Relaxed structures: Ca2BiInS5

In Ca2BiInS5 at 6 GPa, every In atom was replaced by Sc, Ga or Tl. Each began in the structure of Ca2BiInS5, and the atoms and the lattice relaxed at 6 GPa within its symmetry.

Ca2BiInS5 (Cmc21), at 6 GPa, relaxed in r2SCAN (VASP):
{"group": "Cmc2_1", "cell": {"a": 3.873, "b": 16.726, "c": 11.935}, "sites": [["Bi", "4a", 0, 0.2166, 0.3336], ["Ca", "4a", 0, 0.1082, 0.9969], ["Ca", "4a", 0, 0.1316, 0.6243], ["In", "4a", 0, 0.4573, 0.7607], ["S", "4a", 0, 0.0483, 0.3829], ["S", "4a", 0, 0.2794, 0.9929], ["S", "4a", 0, 0.3169, 0.6674], ["S", "4a", 0, 0.3728, 0.3138], ["S", "4a", 0, 0.49, 0.0767]]}

Ca2BiScS5 (Cmc21), at 6 GPa, relaxed in r2SCAN (VASP):
{"group": "Cmc2_1", "cell": {"a": 3.903, "b": 16.386, "c": 12.052}, "sites": [["Bi", "4a", 0, 0.2163, 0.3349], ["Ca", "4a", 0, 0.1004, 0.9956], ["Ca", "4a", 0, 0.1359, 0.6199], ["S", "4a", 0, 0.0556, 0.3766], ["S", "4a", 0, 0.2721, 0.9945], ["S", "4a", 0, 0.3223, 0.6769], ["S", "4a", 0, 0.3818, 0.3128], ["S", "4a", 0, 0.4878, 0.0757], ["Sc", "4a", 0, 0.4658, 0.7622]]}

Ca2BiScS5 (Cmc21), at 6 GPa, relaxed in PBEsol (VASP):
{"group": "Cmc2_1", "cell": {"a": 3.863, "b": 16.287, "c": 11.784}, "sites": [["Bi", "4a", 0, 0.2169, 0.3334], ["Ca", "4a", 0, 0.1007, 0.9968], ["Ca", "4a", 0, 0.1342, 0.6201], ["S", "4a", 0, 0.0567, 0.3803], ["S", "4a", 0, 0.2717, 0.9963], ["S", "4a", 0, 0.3233, 0.672], ["S", "4a", 0, 0.3827, 0.3128], ["S", "4a", 0, 0.4875, 0.074], ["Sc", "4a", 0, 0.465, 0.7635]]}

Ca2BiGaS5 (Cmc21), at 6 GPa, relaxed in r2SCAN (VASP):
{"group": "Cmc2_1", "cell": {"a": 3.77, "b": 16.939, "c": 11.713}, "sites": [["Bi", "4a", 0, 0.2057, 0.3464], ["Ca", "4a", 0, 0.1101, 0.9973], ["Ca", "4a", 0, 0.1244, 0.6442], ["Ga", "4a", 0, 0.4515, 0.7393], ["S", "4a", 0, 0.0296, 0.3471], ["S", "4a", 0, 0.2853, 0.009], ["S", "4a", 0, 0.3248, 0.6705], ["S", "4a", 0, 0.358, 0.3224], ["S", "4a", 0, 0.4886, 0.0729]]}

Ca2BiGaS5 (Cmc21), at 6 GPa, relaxed in PBEsol (VASP):
{"group": "Cmc2_1", "cell": {"a": 3.741, "b": 16.742, "c": 11.496}, "sites": [["Bi", "4a", 0, 0.2097, 0.3421], ["Ca", "4a", 0, 0.1095, 0.997], ["Ca", "4a", 0, 0.1241, 0.6388], ["Ga", "4a", 0, 0.4503, 0.7449], ["S", "4a", 0, 0.0357, 0.358], ["S", "4a", 0, 0.2837, 0.0082], ["S", "4a", 0, 0.3229, 0.6663], ["S", "4a", 0, 0.3646, 0.3196], ["S", "4a", 0, 0.49, 0.0742]]}

Ca2BiTlS5 (Cmc21), at 6 GPa, relaxed in r2SCAN (VASP):
{"group": "Cmc2_1", "cell": {"a": 3.886, "b": 16.854, "c": 11.942}, "sites": [["Bi", "4a", 0, 0.2153, 0.3306], ["Ca", "4a", 0, 0.1118, 0.9969], ["Ca", "4a", 0, 0.1324, 0.6238], ["S", "4a", 0, 0.0465, 0.3929], ["S", "4a", 0, 0.2814, 0.9896], ["S", "4a", 0, 0.3124, 0.6622], ["S", "4a", 0, 0.3685, 0.3133], ["S", "4a", 0, 0.491, 0.0761], ["Tl", "4a", 0, 0.4565, 0.7637]]}

Ca2BiTlS5 (Cmc21), at 6 GPa, relaxed in PBEsol (VASP):
{"group": "Cmc2_1", "cell": {"a": 3.845, "b": 16.657, "c": 11.756}, "sites": [["Bi", "4a", 0, 0.2149, 0.3301], ["Ca", "4a", 0, 0.1118, 0.9966], ["Ca", "4a", 0, 0.1314, 0.6252], ["S", "4a", 0, 0.0473, 0.3976], ["S", "4a", 0, 0.281, 0.9917], ["S", "4a", 0, 0.3113, 0.6584], ["S", "4a", 0, 0.3704, 0.3129], ["S", "4a", 0, 0.4909, 0.0729], ["Tl", "4a", 0, 0.4556, 0.7639]]}
